Relaxed structures: PtSi2C2Sn

In PtSi2C2Sn, every Pt atom was replaced by Hf or Pb. Each began in the structure of PtSi2C2Sn, and the atoms and the lattice relaxed within its symmetry.

PtSi2C2Sn (P3m1), relaxed in PBEsol (GPAW):
{"group": "P3m1", "cell": {"a": 3.094, "c": 9.78}, "sites": [["C", "1b", "1/3", "2/3", 0.379], ["C", "1c", "2/3", "1/3", 0.6339], ["Pt", "1a", 0, 0, 0.9422], ["Si", "1a", 0, 0, 0.7009], ["Si", "1c", "2/3", "1/3", 0.4407], ["Sn", "1b", "1/3", "2/3", 0.1533]]}

HfSi2C2Sn (P3m1), relaxed in PBEsol (GPAW):
{"group": "P3m1", "cell": {"a": 3.121, "c": 10.527}, "sites": [["C", "1b", "1/3", "2/3", 0.383], ["C", "1c", "2/3", "1/3", 0.6193], ["Hf", "1a", 0, 0, 0.9485], ["Si", "1a", 0, 0, 0.6824], ["Si", "1c", "2/3", "1/3", 0.4409], ["Sn", "1b", "1/3", "2/3", 0.1759]]}
